Crystal record: Zr3V2NbN6 (P3m1)

This crystal was derived from Zr3Ti2NbN6 (P3m1; itself made from TiN by substitution) by replacing Ti by V.

Method
r2SCAN: meta-GGA DFT (our DFT code), gave the structure
HSE06: hybrid DFT (our DFT code), at the r2SCAN geometry
PBEsol: plane-wave DFT (our DFT code), relaxed for itself

Computing times, on virtual CPUs of a shared AMD EPYC server
Method | k-points | One run
r2SCAN (our DFT code) | 12×12×2 | 59 s on 1 CPU
r2SCAN (VASP) | 12×12×2 | not given
PBEsol (our DFT code) | 12×12×2 | 36 s on 1 CPU
r2SCAN+SOC (our DFT code) | 12×12×2 | 5.1 min on 4 CPUs
HSE06 (our DFT code) | 11×11×2 | 1.9 min on 4 CPUs
HSEsol (our DFT code) | 11×11×2 | 1.7 min on 4 CPUs
PBEsol+DMFT (w2dynamics) | 12×12×2 | not given
One run is the wall time to compute the 12-atom cell from scratch, at fixed geometry with those k-points, plus any analysis of its bands, orbitals and charges, which differs between methods. DMFT's k-points and times are for primitive cells, which can have fewer atoms, and one run covers its bands and all the iterations of its loop.

Bulk Zr3V2NbN6 was computed without spin, since parallel spins gain little or nothing in it. At its relaxed geometry under PBEsol, an antiparallel start keeps its moments and ends about 5 meV per magnetic atom lower, which may be the k-mesh's error, so whether it is magnetic is left open. HSE06 tends to make a metal's bands too wide and its moments too large, so a GGA is often nearer to measurement. The density of states is a broadened average over interpolated bands, and can be 20% or more from the value at the Fermi level itself.

Structure
The crystal is trigonal (P3m1). Its primitive cell in fractional coordinates:
a, b, c = 3.145, 3.145, 15.003 Å; α, β, γ = 90°, 90°, 120°
N 0.6667 0.3333 0.0878
N 0 0 0.2368
N 0.3333 0.6667 0.4035
N 0.6667 0.3333 0.5874
N 0 0 0.7635
N 0.3333 0.6667 0.9155
V 0.3333 0.6667 0.1722
V 0.6667 0.3333 0.8405
Zr 0 0 0.0007
Zr 0 0 0.4968
Zr 0.3333 0.6667 0.6769
Nb 0.6667 0.3333 0.3183

Properties
Property | r2SCAN | HSE06 | PBEsol
Formation energy (eV/atom) | −1.484 | n/a | −1.492
Volume per atom (Å³) | 10.71 | n/a | 10.45
Bulk modulus (GPa) | n/a | n/a | 292
Density of states within 0.4 eV of E_F (states/eV per atom) | 0.58 | 0.42 | 0.58
Shear modulus (GPa) | n/a | n/a | 152

It has no band gap in r2SCAN. It has none in HSE06 or HSEsol either. The machine-learned potential MACE-MPA-0 disagrees on the shear modulus, giving 102 GPa. Dynamical mean-field theory (PBEsol+DMFT in w2dynamics; U = 3.1 eV and J = 0.48 eV on Nb d; U = 5.8 eV and J = 0.64 eV on V d; a static U of 6 eV on N p) describes the paramagnet at 600 K. Such results depend on U and J, and some true Mott insulators stay metals. The paramagnet is a bad metal, in which d electrons of V scatter too strongly to form quasiparticles, so it has no mass enhancement. It has unscreened d moments of up to 1.9 μB.

Stability
At 0 K, PBEsol finds an imaginary vibration in a supercell of 600 atoms, which may only come from too few k-points.